Relaxed structures: Al3PAs2

In Al3PAs2, every P atom was replaced by N or Sb. Each began in the structure of Al3PAs2, and the atoms and the lattice relaxed within its symmetry.

Al3PAs2 (I-4m2), relaxed in LDA (ABINIT):
{"group": "I-4m2", "cell": {"a": 3.933, "c": 16.646}, "sites": [["Al", "2a", 0, 0, 0], ["Al", "4e", 0, 0, 0.3295], ["As", "4f", 0, 0.5, 0.0852], ["P", "2d", 0, 0.5, 0.75]]}

Al3PAs2 (I-4m2), relaxed in PBEsol+D3 (SIESTA):
{"group": "I-4m2", "cell": {"a": 3.972, "c": 16.807}, "sites": [["Al", "2a", 0, 0, 0], ["Al", "4e", 0, 0, 0.3292], ["As", "4f", 0, 0.5, 0.0855], ["P", "2d", 0, 0.5, 0.75]]}

Al3NAs2 (I-4m2), relaxed in LDA (ABINIT):
{"group": "I-4m2", "cell": {"a": 3.704, "c": 15.022}, "sites": [["Al", "2a", 0, 0, 0], ["Al", "4e", 0, 0, 0.3023], ["As", "4f", 0, 0.5, 0.0984], ["N", "2d", 0, 0.5, 0.75]]}

Al3SbAs2 (I-4m2), relaxed in PBEsol+D3 (SIESTA):
{"group": "I-4m2", "cell": {"a": 4.138, "c": 17.48}, "sites": [["Al", "2a", 0, 0, 0], ["Al", "4e", 0, 0, 0.3421], ["As", "4f", 0, 0.5, 0.0787], ["Sb", "2d", 0, 0.5, 0.75]]}
